Crystal record: Hf2ZrS2Se4 (P3m1)

The starting structure is that of HfSe2 (P-3m1), with 1/3 of the Se replaced by S and 1/3 of the Hf replaced by Zr in one ordered arrangement.

How was it computed?
We optimised the atoms and lattice with plane-wave r2SCAN+D3(BJ) in VASP, keeping the symmetry. For comparison we relaxed it with PBE+D3(BJ) (VASP) and the machine-learned potential PET-OMat-S+D3(BJ).

Computing times, on virtual CPUs of a shared server
Method | k-points | One run
r2SCAN+D3(BJ) (VASP) | 8×8×2 | not given
r2SCAN+D3(BJ) (GPAW) | 8×8×2 | 5.9 min on 2 CPUs
PBE+D3(BJ) (VASP) | 8×8×2 | not given
PET-OMat-S+D3(BJ) | n/a | under 1 s on 1 CPU
One run is the wall time to compute the 9-atom cell from scratch, at fixed geometry with those k-points, plus any analysis of its bands, orbitals and charges, which differs between methods.

The formation energy's elemental references include the S8 molecule.

Where are the atoms?
The crystal is trigonal (P3m1). Its primitive cell in JSON:
{"lattice_angstrom": [[3.7178, 0.0, 0.0], [-1.8589, 3.2197, 0.0], [0.0, 0.0, 18.2373]], "species": ["S", "S", "Se", "Se", "Se", "Se", "Zr", "Hf", "Hf"], "fractional": [[0.6667, 0.3333, 0.5827], [0.3333, 0.6667, 0.4189], [0.6667, 0.3333, 0.2537], [0.3333, 0.6667, 0.0858], [0.6667, 0.3333, 0.9142], [0.3333, 0.6667, 0.7445], [0.0, 0.0, 0.3426], [0.0, 0.0, 0.0], [0.0, 0.0, 0.6575]]}

Zr has 3 S at 2.56 and 3 Se at 2.69 Å.

What is known of its stability?
At 0 K, PET-OMat-S+D3(BJ) finds no imaginary vibration in a supercell of 36 atoms.

What does the calculation predict?
Formation energy (eV/atom): r2SCAN+D3(BJ) gives −1.671, PBE+D3(BJ) gives −1.451, PET-OMat-S+D3(BJ) gives −1.457
Bulk modulus (GPa): PET-OMat-S+D3(BJ) gives 41